Relaxed structures: CdTe

In CdTe, one Cd atom in 16 was replaced by Na, Ru or Ta. All runs used one cell of 32 atoms, in which the atoms and the lattice relaxed.

CdTe (F-43m), relaxed in r2SCAN+D3(BJ)-ATM:
{"group": "F-43m", "cell": {"a": 6.526}, "sites": [["Cd", "4a", 0, 0, 0], ["Te", "4d", 0.25, 0.25, 0.75]]}

Na substituting for Cd in CdTe (F-43m), 1 in 16, relaxed in r2SCAN:
{"group": "I-43m", "cell": {"a": 13.143}, "sites": [["Cd", "6b", 0, 0, 0.5], ["Cd", "24g", 0.0027, 0.2511, 0.2511], ["Na", "2a", 0, 0, 0], ["Te", "8c", 0.1303, 0.1303, 0.1303], ["Te", "24g", 0.1236, 0.1236, 0.6264]]}

Na substituting for Cd in CdTe (F-43m), 1 in 16, relaxed in PBEsol:
{"group": "I-43m", "cell": {"a": 13.008}, "sites": [["Cd", "6b", 0, 0, 0.5], ["Cd", "24g", 0.0027, 0.2514, 0.2514], ["Na", "2a", 0, 0, 0], ["Te", "8c", 0.1307, 0.1307, 0.1307], ["Te", "24g", 0.1235, 0.1235, 0.6265]]}

Na substituting for Cd in CdTe (F-43m), 1 in 16, relaxed in r2SCAN+D3(BJ)-ATM:
{"group": "I-43m", "cell": {"a": 13.076}, "sites": [["Cd", "6b", 0, 0, 0.5], ["Cd", "24g", 0.0026, 0.251, 0.251], ["Na", "2a", 0, 0, 0], ["Te", "8c", 0.1299, 0.1299, 0.1299], ["Te", "24g", 0.1237, 0.1237, 0.6263]]}

Ru substituting for Cd in CdTe (F-43m), 1 in 16, spin-polarized, relaxed in r2SCAN:
{"group": "I-43m", "cell": {"a": 13.044}, "sites": [["Cd", "6b", 0, 0, 0.5], ["Cd", "24g", 0.0011, 0.2474, 0.2474], ["Ru", "2a", 0, 0, 0], ["Te", "8c", 0.1165, 0.1165, 0.1165], ["Te", "24g", 0.125, 0.3741, 0.3741]]}

Ru substituting for Cd in CdTe (F-43m), 1 in 16, spin-polarized, relaxed in PBEsol:
{"group": "I-43m", "cell": {"a": 12.908}, "sites": [["Cd", "6b", 0, 0, 0.5], ["Cd", "24g", 0.0012, 0.2473, 0.2473], ["Ru", "2a", 0, 0, 0], ["Te", "8c", 0.1149, 0.1149, 0.1149], ["Te", "24g", 0.1252, 0.374, 0.374]]}

Ru substituting for Cd in CdTe (F-43m), 1 in 16, spin-polarized, relaxed in r2SCAN+D3(BJ)-ATM:
{"group": "I-43m", "cell": {"a": 12.981}, "sites": [["Cd", "6b", 0, 0, 0.5], ["Cd", "24g", 0.0013, 0.2474, 0.2474], ["Ru", "2a", 0, 0, 0], ["Te", "8c", 0.1166, 0.1166, 0.1166], ["Te", "24g", 0.1251, 0.3741, 0.3741]]}

Ta substituting for Cd in CdTe (F-43m), 1 in 16, spin-polarized, relaxed in r2SCAN:
{"group": "I-43m", "cell": {"a": 13.13}, "sites": [["Cd", "6b", 0, 0, 0.5], ["Cd", "24g", 0.0008, 0.2501, 0.7499], ["Ta", "2a", 0, 0, 0], ["Te", "8c", 0.1206, 0.1206, 0.1206], ["Te", "24g", 0.125, 0.3748, 0.3748]]}

Ta substituting for Cd in CdTe (F-43m), 1 in 16, spin-polarized, relaxed in PBEsol:
{"group": "I-43m", "cell": {"a": 12.992}, "sites": [["Cd", "6b", 0, 0, 0.5], ["Cd", "24g", 0.0008, 0.2501, 0.7499], ["Ta", "2a", 0, 0, 0], ["Te", "8c", 0.1201, 0.1201, 0.1201], ["Te", "24g", 0.125, 0.3748, 0.3748]]}

Ta substituting for Cd in CdTe (F-43m), 1 in 16, spin-polarized, relaxed in r2SCAN+D3(BJ)-ATM:
{"group": "I-43m", "cell": {"a": 13.063}, "sites": [["Cd", "6b", 0, 0, 0.5], ["Cd", "24g", 0.0006, 0.2501, 0.7499], ["Ta", "2a", 0, 0, 0], ["Te", "8c", 0.1208, 0.1208, 0.1208], ["Te", "24g", 0.1251, 0.3748, 0.3748]]}
